Relaxed structures: WAlO4

In WAlO4, one Al atom in 8 was replaced by Zn, In or Sn. All runs used one cell of 48 atoms, in which the atoms and the lattice relaxed.

WAlO4 (C2/m), relaxed in r2SCAN+SOC:
{"group": "C2/m", "cell": {"a": 9.11, "b": 5.72, "c": 4.559, "beta": 92.33}, "sites": [["Al", "4i", 0.2395, 0, 0.5109], ["O", "4i", 0.0977, 0, 0.8002], ["O", "4i", 0.1148, 0.5, 0.7775], ["O", "8j", 0.1503, 0.2539, 0.302], ["W", "4g", 0, 0.272, 0]]}

Zn substituting for Al in WAlO4 (C2/m), 1 in 8, relaxed in r2SCAN:
48
Lattice="0.1885 5.7668 -4.5701 -0.1885 5.7668 4.5701 9.1387 0 -0.0114" pbc="T T T"
O 3.787 5.767 -3.65
O 8.421 5.767 -3.659
O 1.505 4.17 -3.26
O 1.505 7.364 -3.26
O 6.086 4.357 -3.189
O 6.086 7.177 -3.189
Al 6.882 2.876 -2.256
Zn 2.237 5.767 -2.259
Al 7.068 5.767 -2.343
Al 6.882 8.658 -2.256
O 3.319 4.216 -1.353
O 7.807 4.3 -1.388
O 7.807 7.233 -1.388
O 3.319 7.318 -1.353
O 1.059 2.911 -1.036
O 5.666 5.767 -1.011
O 1.059 8.623 -1.036
O 5.535 2.865 -0.902
O 5.535 8.669 -0.902
O 0.855 5.767 -0.847
W 4.587 1.412 -0.006
W 0.002 1.57 -0.001
W 9.119 4.2 -0.002
W 4.562 4.477 -0.019
W 4.562 7.057 -0.019
W 9.119 7.334 -0.002
W 0.002 9.963 -0.001
W 4.587 10.122 -0.006
O 3.662 2.861 0.922
O 8.181 5.767 0.908
O 3.662 8.673 0.922
O 8.034 2.882 0.995
O 3.482 5.767 1.005
O 8.034 8.651 0.995
O 1.317 4.318 1.385
O 5.866 4.333 1.383
O 1.317 7.215 1.385
O 5.866 7.201 1.383
Al 2.257 2.911 2.244
Al 6.848 5.767 2.233
Al 2.257 8.623 2.244
Al 2.079 5.767 2.34
O 7.611 4.306 3.172
O 3.067 4.355 3.186
O 3.067 7.179 3.186
O 7.611 7.228 3.172
O 5.413 5.767 3.602
O 0.738 5.767 3.661

Zn substituting for Al in WAlO4 (C2/m), 1 in 8, relaxed in PBEsol:
48
Lattice="0.1869 5.7536 -4.5763 -0.1869 5.7536 4.5763 9.1514 0 -0.0077" pbc="T T T"
O 8.43 5.754 -3.665
O 3.788 5.754 -3.649
O 1.503 4.167 -3.263
O 1.503 7.34 -3.263
O 6.091 4.347 -3.192
O 6.091 7.16 -3.192
Al 6.894 2.871 -2.256
Zn 2.241 5.754 -2.257
Al 7.072 5.754 -2.343
Al 6.894 8.636 -2.256
O 3.32 4.206 -1.352
O 7.819 4.294 -1.386
O 7.819 7.214 -1.386
O 3.32 7.301 -1.352
O 1.057 2.903 -1.036
O 5.663 5.754 -1.004
O 1.057 8.605 -1.036
O 5.547 2.86 -0.904
O 5.547 8.647 -0.904
O 0.858 5.754 -0.849
W 4.593 1.406 -0.004
W 0.001 1.562 -0.002
W 9.133 4.192 0.001
W 4.569 4.451 -0.015
W 4.569 7.057 -0.015
W 9.133 7.315 0.001
W 0.001 9.946 -0.002
W 4.593 10.102 -0.004
O 3.662 2.855 0.93
O 8.196 5.754 0.908
O 3.662 8.653 0.93
O 8.049 2.874 0.997
O 3.496 5.754 1.002
O 8.049 8.633 0.997
O 1.318 4.309 1.385
O 5.875 4.321 1.386
O 1.318 7.198 1.385
O 5.875 7.187 1.386
Al 2.257 2.902 2.248
Al 6.857 5.754 2.234
Al 2.257 8.605 2.248
Al 2.087 5.754 2.343
O 3.075 4.345 3.194
O 7.626 4.297 3.179
O 3.075 7.162 3.194
O 7.626 7.21 3.179
O 5.423 5.754 3.606
O 0.739 5.754 3.666

Zn substituting for Al in WAlO4 (C2/m), 1 in 8, relaxed in r2SCAN+SOC:
48
Lattice="0.1888 5.7671 -4.5691 -0.1888 5.7671 4.5691 9.1366 0 -0.012" pbc="T T T"
O 3.788 5.767 -3.651
O 8.42 5.767 -3.659
O 1.505 4.17 -3.26
O 1.505 7.364 -3.26
O 6.085 4.357 -3.188
O 6.085 7.177 -3.188
Al 6.881 2.876 -2.256
Zn 2.236 5.767 -2.259
Al 7.066 5.767 -2.343
Al 6.881 8.658 -2.256
O 3.318 4.216 -1.353
O 7.806 4.3 -1.388
O 7.806 7.234 -1.388
O 3.318 7.318 -1.353
O 1.058 2.911 -1.036
O 5.664 5.767 -1.01
O 1.058 8.623 -1.036
O 5.533 2.865 -0.902
O 5.533 8.669 -0.902
O 0.854 5.767 -0.846
W 4.586 1.413 -0.006
W 0.002 1.57 -0.001
W 9.117 4.2 -0.002
W 4.561 4.477 -0.019
W 4.561 7.058 -0.019
W 9.117 7.334 -0.002
W 0.002 9.965 -0.001
W 4.586 10.122 -0.006
O 3.661 2.861 0.921
O 8.18 5.767 0.907
O 3.661 8.673 0.921
O 8.033 2.882 0.994
O 3.482 5.767 1.004
O 8.033 8.652 0.994
O 1.317 4.319 1.384
O 5.864 4.333 1.382
O 1.317 7.216 1.384
O 5.864 7.201 1.382
Al 2.255 2.911 2.243
Al 6.846 5.767 2.232
Al 2.255 8.624 2.243
Al 2.079 5.767 2.339
O 7.609 4.306 3.171
O 3.067 4.355 3.185
O 3.067 7.179 3.185
O 7.609 7.228 3.171
O 5.411 5.767 3.601
O 0.737 5.767 3.66

In substituting for Al in WAlO4 (C2/m), 1 in 8, relaxed in r2SCAN:
{"group": "C2/m", "cell": {"a": 9.209, "b": 11.513, "c": 9.213, "beta": 92.67}, "sites": [["Al", "2a", 0, 0, 0], ["Al", "2b", 0, 0.5, 0], ["Al", "2c", 0, 0, 0.5], ["Al", "4g", 0, 0.2507, 0], ["Al", "4h", 0, 0.2432, 0.5], ["In", "2d", 0, 0.5, 0.5], ["O", "4i", 0.149, 0, 0.8528], ["O", "4i", 0.1492, 0.5, 0.8464], ["O", "4i", 0.1542, 0, 0.3498], ["O", "4i", 0.1588, 0.5, 0.3389], ["O", "8j", 0.0977, 0.1259, 0.0984], ["O", "8j", 0.0986, 0.1225, 0.6007], ["O", "8j", 0.1, 0.3756, 0.0977], ["O", "8j", 0.1051, 0.3582, 0.604], ["O", "8j", 0.1377, 0.2516, 0.3573], ["O", "8j", 0.1398, 0.2505, 0.8646], ["W", "8j", 0.2478, 0.1352, 0.7542], ["W", "8j", 0.2478, 0.1346, 0.247]]}

In substituting for Al in WAlO4 (C2/m), 1 in 8, relaxed in PBEsol:
{"group": "C2/m", "cell": {"a": 9.216, "b": 11.506, "c": 9.22, "beta": 92.58}, "sites": [["Al", "2a", 0, 0, 0], ["Al", "2b", 0, 0.5, 0], ["Al", "2c", 0, 0, 0.5], ["Al", "4g", 0, 0.2508, 0], ["Al", "4h", 0, 0.2433, 0.5], ["In", "2d", 0, 0.5, 0.5], ["O", "4i", 0.1493, 0, 0.8526], ["O", "4i", 0.1494, 0.5, 0.8463], ["O", "4i", 0.1541, 0, 0.3498], ["O", "4i", 0.1588, 0.5, 0.3387], ["O", "8j", 0.0978, 0.1258, 0.0985], ["O", "8j", 0.0989, 0.1224, 0.601], ["O", "8j", 0.1002, 0.3757, 0.0978], ["O", "8j", 0.1053, 0.3583, 0.6042], ["O", "8j", 0.1379, 0.2517, 0.357], ["O", "8j", 0.1401, 0.2506, 0.8645], ["W", "8j", 0.2477, 0.1343, 0.247], ["W", "8j", 0.2479, 0.1351, 0.7542]]}

In substituting for Al in WAlO4 (C2/m), 1 in 8, relaxed in r2SCAN+SOC:
{"group": "C2/m", "cell": {"a": 9.207, "b": 11.515, "c": 9.211, "beta": 92.67}, "sites": [["Al", "2a", 0, 0, 0], ["Al", "2b", 0, 0.5, 0], ["Al", "2c", 0, 0, 0.5], ["Al", "4g", 0, 0.2507, 0], ["Al", "4h", 0, 0.2432, 0.5], ["In", "2d", 0, 0.5, 0.5], ["O", "4i", 0.149, 0, 0.8528], ["O", "4i", 0.1493, 0.5, 0.8464], ["O", "4i", 0.1543, 0, 0.3497], ["O", "4i", 0.1588, 0.5, 0.3388], ["O", "8j", 0.0977, 0.1259, 0.0984], ["O", "8j", 0.0986, 0.1225, 0.6007], ["O", "8j", 0.1, 0.3756, 0.0977], ["O", "8j", 0.1051, 0.3582, 0.6041], ["O", "8j", 0.1378, 0.2516, 0.3573], ["O", "8j", 0.1398, 0.2505, 0.8646], ["W", "8j", 0.2478, 0.1352, 0.7542], ["W", "8j", 0.2478, 0.1345, 0.247]]}

Sn substituting for Al in WAlO4 (C2/m), 1 in 8, relaxed in r2SCAN:
{"group": "C2/m", "cell": {"a": 9.217, "b": 11.452, "c": 9.22, "beta": 92.58}, "sites": [["Al", "2a", 0, 0, 0], ["Al", "2b", 0, 0.5, 0], ["Al", "2c", 0, 0, 0.5], ["Al", "4g", 0, 0.2518, 0], ["Al", "4h", 0, 0.2432, 0.5], ["O", "4i", 0.149, 0, 0.8519], ["O", "4i", 0.1493, 0.5, 0.8469], ["O", "4i", 0.1538, 0, 0.3496], ["O", "4i", 0.1549, 0.5, 0.344], ["O", "8j", 0.098, 0.1257, 0.0976], ["O", "8j", 0.0989, 0.1231, 0.6003], ["O", "8j", 0.0999, 0.3755, 0.0983], ["O", "8j", 0.1015, 0.3638, 0.6017], ["O", "8j", 0.138, 0.2507, 0.8639], ["O", "8j", 0.1385, 0.25, 0.3595], ["Sn", "2d", 0, 0.5, 0.5], ["W", "8j", 0.2462, 0.1353, 0.2454], ["W", "8j", 0.248, 0.1361, 0.7534]]}

Sn substituting for Al in WAlO4 (C2/m), 1 in 8, relaxed in PBEsol:
{"group": "C2/m", "cell": {"a": 9.222, "b": 11.45, "c": 9.225, "beta": 92.49}, "sites": [["Al", "2a", 0, 0, 0], ["Al", "2b", 0, 0.5, 0], ["Al", "2c", 0, 0, 0.5], ["Al", "4g", 0, 0.2518, 0], ["Al", "4h", 0, 0.2431, 0.5], ["O", "4i", 0.1491, 0, 0.8518], ["O", "4i", 0.1492, 0.5, 0.8467], ["O", "4i", 0.154, 0, 0.3497], ["O", "4i", 0.1553, 0.5, 0.3435], ["O", "8j", 0.0981, 0.1256, 0.0978], ["O", "8j", 0.0991, 0.123, 0.6006], ["O", "8j", 0.1001, 0.3756, 0.0984], ["O", "8j", 0.1018, 0.3634, 0.602], ["O", "8j", 0.1383, 0.2507, 0.8637], ["O", "8j", 0.1386, 0.2501, 0.3592], ["Sn", "2d", 0, 0.5, 0.5], ["W", "8j", 0.2462, 0.135, 0.2455], ["W", "8j", 0.248, 0.1359, 0.7535]]}

Sn substituting for Al in WAlO4 (C2/m), 1 in 8, relaxed in r2SCAN+SOC:
{"group": "C2/m", "cell": {"a": 9.214, "b": 11.454, "c": 9.217, "beta": 92.57}, "sites": [["Al", "2a", 0, 0, 0], ["Al", "2b", 0, 0.5, 0], ["Al", "2c", 0, 0, 0.5], ["Al", "4g", 0, 0.2518, 0], ["Al", "4h", 0, 0.2432, 0.5], ["O", "4i", 0.149, 0, 0.8519], ["O", "4i", 0.1493, 0.5, 0.8469], ["O", "4i", 0.1539, 0, 0.3495], ["O", "4i", 0.1549, 0.5, 0.3439], ["O", "8j", 0.098, 0.1256, 0.0976], ["O", "8j", 0.0989, 0.1231, 0.6003], ["O", "8j", 0.0999, 0.3755, 0.0984], ["O", "8j", 0.1015, 0.3638, 0.6017], ["O", "8j", 0.138, 0.2507, 0.8638], ["O", "8j", 0.1385, 0.25, 0.3595], ["Sn", "2d", 0, 0.5, 0.5], ["W", "8j", 0.2462, 0.1352, 0.2454], ["W", "8j", 0.248, 0.136, 0.7535]]}
